Relaxed structures: TiVO3

One point defect at a time was put into TiVO3: O vacancy (site 2 of 2); V vacancy; Ti-on-V antisite. The perfect cell has 40 atoms. Its lattice was held, and the atoms relaxed.

TiVO3 (R32), spin-polarized, relaxed in r2SCAN:
{"group": "R32", "cell": {"a": 5.006, "c": 14.091}, "sites": [["O", "9d", 0, 0.6981, 0], ["O", "9e", 0, 0.3216, 0.5], ["Ti", "6c", 0, 0, 0.0969], ["V", "6c", 0, 0, 0.4047]]}

TiVO3 (R32), spin-polarized, relaxed in r2SCAN+D3(BJ):
{"group": "R32", "cell": {"a": 4.988, "c": 14.054}, "sites": [["O", "9d", 0, 0.6971, 0], ["O", "9e", 0, 0.3216, 0.5], ["Ti", "6c", 0, 0, 0.0969], ["V", "6c", 0, 0, 0.4048]]}

A neutral O vacancy (site 2 of 2) in TiVO3 (R32), 40-atom cell, spin-polarized, relaxed in r2SCAN:
39
Lattice="0 5.7804 4.6971 5.006 2.8902 -4.6971 -5.006 2.8902 -4.6971" pbc="T T T"
Ti -0.023 5.778 -8.034
O -0.901 4.335 -7.046
O 1.686 5.726 -7.041
V -2.505 4.337 -5.703
V 2.497 4.333 -5.702
V 0.033 8.607 -5.653
O -1.517 2.89 -4.694
O -4.25 4.191 -4.698
O 0.748 4.207 -4.703
O -1.743 5.927 -4.713
O 3.243 5.935 -4.701
O -1.744 8.524 -4.681
O 0.749 10.244 -4.691
V 0.033 5.845 -3.742
Ti 0.011 2.898 -3.33
Ti -2.514 7.197 -3.328
Ti 2.539 7.278 -3.307
O -0.771 4.42 -2.377
O 1.613 5.814 -2.367
O -3.308 8.715 -2.351
O 1.686 8.725 -2.353
O -0.891 1.445 -2.349
O 1.698 2.846 -2.346
O 4.196 4.384 -2.349
O -3.393 5.747 -2.33
O 4.236 7.141 -2.32
O -0.81 7.176 -2.348
Ti -2.467 4.283 -1.39
Ti 2.492 4.364 -1.369
Ti -0.023 8.673 -1.36
V 0.002 5.788 -1.015
O 0.984 4.335 0
O -1.763 5.625 0.004
O 0.756 7.369 0
O 3.489 8.67 -0.003
V 0.002 2.882 1.015
V -2.509 7.227 1.005
V 2.501 7.224 1.006
Ti 0.012 5.773 3.33

A neutral O vacancy (site 2 of 2) in TiVO3 (R32), 40-atom cell, spin-polarized, relaxed in PBEsol:
39
Lattice="0 5.6966 4.6922 4.9334 2.8483 -4.6922 -4.9334 2.8483 -4.6922" pbc="T T T"
Ti -0.018 5.698 -8.047
O -0.907 4.272 -7.038
O 1.676 5.626 -7.041
O -0.781 7.189 -7.028
V -2.469 4.274 -5.733
V 2.459 4.276 -5.733
V 0.016 8.506 -5.69
O -1.554 2.847 -4.69
O 3.379 2.85 -4.694
O 0.763 4.195 -4.703
O -1.688 5.792 -4.712
O -1.688 8.449 -4.672
O 0.764 10.047 -4.681
V 0.015 5.735 -3.694
Ti 0.004 2.855 -3.359
Ti -2.482 7.101 -3.351
Ti 2.503 7.17 -3.335
O -0.762 4.369 -2.365
O 1.566 5.73 -2.367
O -0.783 7.052 -2.355
O -0.901 1.424 -2.346
O 1.681 2.786 -2.347
O -3.367 5.663 -2.325
O 4.171 7.024 -2.327
O 1.676 8.616 -2.344
Ti -2.429 4.223 -1.357
Ti 2.451 4.293 -1.341
Ti -0.018 8.543 -1.337
V 0.001 5.705 -1.048
O 0.771 1.335 0
O -1.697 2.95 0.002
O 0.91 4.272 0
O -1.697 5.595 -0.002
O 0.772 7.21 0
V 0.001 2.841 1.048
V -2.475 7.117 1.041
V 2.465 7.118 1.041
O 1.681 5.759 2.347
Ti 0.003 5.69 3.359

A neutral O vacancy (site 2 of 2) in TiVO3 (R32), 40-atom cell, spin-polarized, relaxed in r2SCAN+D3(BJ):
{"group": "C2", "cell": {"a": 10.998, "b": 9.975, "c": 7.424, "beta": 97.55}, "sites": [["O", "2a", 0, 0.339, 0], ["O", "2a", 0, 0.8402, 0], ["O", "2b", 0, 0.1523, 0.5], ["O", "4c", 0.0739, 0.9239, 0.6514], ["O", "4c", 0.0745, 0.4257, 0.6495], ["O", "4c", 0.0798, 0.5815, 0.1605], ["O", "4c", 0.0806, 0.0804, 0.1617], ["O", "4c", 0.1694, 0.8309, 0.339], ["O", "4c", 0.1733, 0.675, 0.848], ["O", "4c", 0.174, 0.3271, 0.3413], ["O", "4c", 0.1748, 0.1744, 0.8496], ["O", "4c", 0.2466, 0.5891, 0.4975], ["O", "4c", 0.2498, 0.4019, 0.0004], ["Ti", "4c", 0.0954, 0.4965, 0.3956], ["Ti", "4c", 0.0987, 0.0012, 0.4063], ["Ti", "4c", 0.1533, 0.7523, 0.0963], ["Ti", "4c", 0.1536, 0.249, 0.0982], ["V", "4c", 0.0951, 0.0003, 0.9046], ["V", "4c", 0.0953, 0.5005, 0.9049], ["V", "4c", 0.1466, 0.7462, 0.5909], ["V", "4c", 0.1561, 0.2499, 0.5954]]}

A neutral V vacancy in TiVO3 (R32), 40-atom cell, spin-polarized, relaxed in r2SCAN:
{"group": "R3", "cell": {"a": 10.012, "c": 14.091}, "sites": [["O", "9b", 0.0012, 0.3421, 0.4982], ["O", "9b", 0.0013, 0.8354, 0.5103], ["O", "9b", 0.0037, 0.8308, 0.8313], ["O", "9b", 0.0064, 0.6533, 0.0026], ["O", "9b", 0.0156, 0.1938, 0.3341], ["O", "9b", 0.1518, 0.0024, 0.9977], ["O", "9b", 0.1667, 0.674, 0.8322], ["O", "9b", 0.1702, 0.4882, 0.3312], ["Ti", "3a", 0, 0, 0.0938], ["Ti", "3a", 0, 0, 0.8951], ["Ti", "9b", 0.0057, 0.4987, 0.9035], ["Ti", "9b", 0.0228, 0.5137, 0.0978], ["V", "3a", 0, 0, 0.5959], ["V", "9b", 0.0023, 0.5022, 0.4018], ["V", "9b", 0.1656, 0.3334, 0.9289]]}

A neutral V vacancy in TiVO3 (R32), 40-atom cell, spin-polarized, relaxed in r2SCAN+D3(BJ):
{"group": "R3", "cell": {"a": 9.975, "c": 14.054}, "sites": [["O", "9b", 0.0007, 0.8355, 0.5102], ["O", "9b", 0.0014, 0.3424, 0.4982], ["O", "9b", 0.0035, 0.8303, 0.8312], ["O", "9b", 0.0063, 0.6537, 0.0026], ["O", "9b", 0.0148, 0.1921, 0.3343], ["O", "9b", 0.1523, 0.0025, 0.9975], ["O", "9b", 0.1668, 0.674, 0.832], ["O", "9b", 0.1699, 0.4879, 0.3315], ["Ti", "3a", 0, 0, 0.0937], ["Ti", "3a", 0, 0, 0.895], ["Ti", "9b", 0.0061, 0.4989, 0.9037], ["Ti", "9b", 0.0232, 0.5137, 0.0978], ["V", "3a", 0, 0, 0.596], ["V", "9b", 0.0023, 0.5022, 0.4018], ["V", "9b", 0.1658, 0.3336, 0.9287]]}

A neutral Ti-on-V antisite in TiVO3 (R32), 40-atom cell, spin-polarized, relaxed in PBEsol:
{"group": "R3", "cell": {"a": 9.867, "c": 14.076}, "sites": [["O", "9b", 0.0003, 0.1571, 0.001], ["O", "9b", 0.004, 0.8439, 0.4984], ["O", "9b", 0.0075, 0.3336, 0.8334], ["O", "9b", 0.01, 0.6754, 0.3334], ["O", "9b", 0.0103, 0.8354, 0.834], ["O", "9b", 0.0124, 0.178, 0.3333], ["O", "9b", 0.1664, 0.6743, 0.8341], ["O", "9b", 0.1675, 0.4933, 0.3333], ["Ti", "3a", 0, 0, 0.0965], ["Ti", "3a", 0, 0, 0.4028], ["Ti", "3a", 0, 0, 0.907], ["Ti", "9b", 0.1676, 0.8301, 0.238], ["Ti", "9b", 0.17, 0.8296, 0.4278], ["V", "3a", 0, 0, 0.5911], ["V", "9b", 0.0003, 0.4999, 0.593], ["V", "9b", 0.1669, 0.3344, 0.7412]]}

A neutral Ti-on-V antisite in TiVO3 (R32), 40-atom cell, spin-polarized, relaxed in r2SCAN+D3(BJ):
{"group": "R3", "cell": {"a": 9.975, "c": 14.054}, "sites": [["O", "9b", 0.0003, 0.1517, 0.0009], ["O", "9b", 0.0013, 0.8421, 0.4984], ["O", "9b", 0.0054, 0.3337, 0.8332], ["O", "9b", 0.0085, 0.8357, 0.8338], ["O", "9b", 0.0155, 0.6807, 0.3333], ["O", "9b", 0.0159, 0.1785, 0.3338], ["O", "9b", 0.1664, 0.4863, 0.3332], ["O", "9b", 0.1666, 0.6725, 0.8338], ["Ti", "3a", 0, 0, 0.0981], ["Ti", "3a", 0, 0, 0.4008], ["Ti", "3a", 0, 0, 0.9049], ["Ti", "9b", 0.1671, 0.8311, 0.2362], ["Ti", "9b", 0.1686, 0.8298, 0.4302], ["V", "3a", 0, 0, 0.5942], ["V", "9b", 0.0003, 0.5001, 0.5952], ["V", "9b", 0.1668, 0.3342, 0.7387]]}
